Relaxed structures: Al3SbP2

In Al3SbP2, every Al atom was replaced by B or In. Each began in the structure of Al3SbP2, and the atoms and the lattice relaxed within its symmetry.

B3SbP2 (Cc), relaxed in PBE (VASP):
{"group": "Cc", "cell": {"a": 5.851, "b": 10.154, "c": 5.833, "beta": 109.13}, "sites": [["B", "4a", 0.0609, 0.1027, 0.4743], ["B", "4a", 0.0708, 0.2681, 0.0101], ["B", "4a", 0.117, 0.419, 0.5136], ["P", "4a", 0.2067, 0.2562, 0.3757], ["P", "4a", 0.2113, 0.417, 0.8764], ["Sb", "4a", 0.2082, 0.0862, 0.875]]}
